Relaxed structures: V2MoSn

Biaxial strain was applied to V2MoSn in the (010) plane. Positive strain is tensile. Indices refer to the conventional cell of the ordered crystal (Ama2). On the cubic axes of the simpler crystal in which V and Mo aren't told apart, (010) is of the type {110}. The atoms and the rest of the lattice relaxed, so that the only stress is the imposed one.

V2MoSn (Ama2), -1.5% biaxial strain in the (010) plane, relaxed in r2SCAN (VASP):
{"group": "Ama2", "cell": {"a": 4.905, "b": 7.144, "c": 6.979}, "sites": [["Mo", "4b", 0.25, 0.1204, 0.369], ["Sn", "4b", 0.25, 0.2387, 0.749], ["V", "4a", 0, 0, 0.0053], ["V", "4b", 0.25, 0.373, 0.121]]}

V2MoSn (Ama2), -1.5% biaxial strain in the (010) plane, relaxed in PBEsol (VASP):
{"group": "Ama2", "cell": {"a": 4.867, "b": 7.091, "c": 6.933}, "sites": [["Mo", "4b", 0.25, 0.1201, 0.369], ["Sn", "4b", 0.25, 0.2382, 0.749], ["V", "4a", 0, 0, 0.0057], ["V", "4b", 0.25, 0.3725, 0.1205]]}

V2MoSn (Ama2), -0.75% biaxial strain in the (010) plane, relaxed in r2SCAN (VASP):
{"group": "Ama2", "cell": {"a": 4.943, "b": 7.091, "c": 7.032}, "sites": [["Mo", "4b", 0.25, 0.1217, 0.3693], ["Sn", "4b", 0.25, 0.2381, 0.749], ["V", "4a", 0, 0, 0.0058], ["V", "4b", 0.25, 0.3708, 0.1201]]}

V2MoSn (Ama2), -0.75% biaxial strain in the (010) plane, relaxed in PBEsol (VASP):
{"group": "Ama2", "cell": {"a": 4.904, "b": 7.038, "c": 6.986}, "sites": [["Mo", "4b", 0.25, 0.1213, 0.3694], ["Sn", "4b", 0.25, 0.2376, 0.749], ["V", "4a", 0, 0, 0.0064], ["V", "4b", 0.25, 0.3704, 0.1194]]}

V2MoSn (Ama2), +0.75% biaxial strain in the (010) plane, relaxed in r2SCAN (VASP):
{"group": "Ama2", "cell": {"a": 5.018, "b": 6.988, "c": 7.138}, "sites": [["Mo", "4b", 0.25, 0.1242, 0.3701], ["Sn", "4b", 0.25, 0.2369, 0.7488], ["V", "4a", 0, 0, 0.0072], ["V", "4b", 0.25, 0.3661, 0.1181]]}

V2MoSn (Ama2), +0.75% biaxial strain in the (010) plane, relaxed in PBEsol (VASP):
{"group": "Ama2", "cell": {"a": 4.978, "b": 6.937, "c": 7.092}, "sites": [["Mo", "4b", 0.25, 0.1238, 0.3702], ["Sn", "4b", 0.25, 0.2365, 0.7488], ["V", "4a", 0, 0, 0.0079], ["V", "4b", 0.25, 0.366, 0.1173]]}

V2MoSn (Ama2), +1.5% biaxial strain in the (010) plane, relaxed in r2SCAN (VASP):
{"group": "Ama2", "cell": {"a": 5.055, "b": 6.94, "c": 7.191}, "sites": [["Mo", "4b", 0.25, 0.1255, 0.3705], ["Sn", "4b", 0.25, 0.2365, 0.7488], ["V", "4a", 0, 0, 0.0079], ["V", "4b", 0.25, 0.3639, 0.1171]]}

V2MoSn (Ama2), +1.5% biaxial strain in the (010) plane, relaxed in PBEsol (VASP):
{"group": "Ama2", "cell": {"a": 5.015, "b": 6.889, "c": 7.144}, "sites": [["Mo", "4b", 0.25, 0.1251, 0.3706], ["Sn", "4b", 0.25, 0.236, 0.7487], ["V", "4a", 0, 0, 0.0086], ["V", "4b", 0.25, 0.3638, 0.1163]]}

V2MoSn (Ama2), +1.5% biaxial strain in the (010) plane, other dimensions held, relaxed in r2SCAN (VASP):
{"group": "Ama2", "cell": {"a": 5.055, "b": 7.039, "c": 7.191}, "sites": [["Mo", "4b", 0.25, 0.1241, 0.3698], ["Sn", "4b", 0.25, 0.2368, 0.7488], ["V", "4a", 0, 0, 0.0077], ["V", "4b", 0.25, 0.3655, 0.1179]]}

V2MoSn (Ama2), +1.5% biaxial strain in the (010) plane, other dimensions held, relaxed in PBEsol (VASP):
{"group": "Ama2", "cell": {"a": 5.015, "b": 6.987, "c": 7.144}, "sites": [["Mo", "4b", 0.25, 0.1236, 0.3699], ["Sn", "4b", 0.25, 0.2363, 0.7488], ["V", "4a", 0, 0, 0.0084], ["V", "4b", 0.25, 0.3655, 0.1171]]}
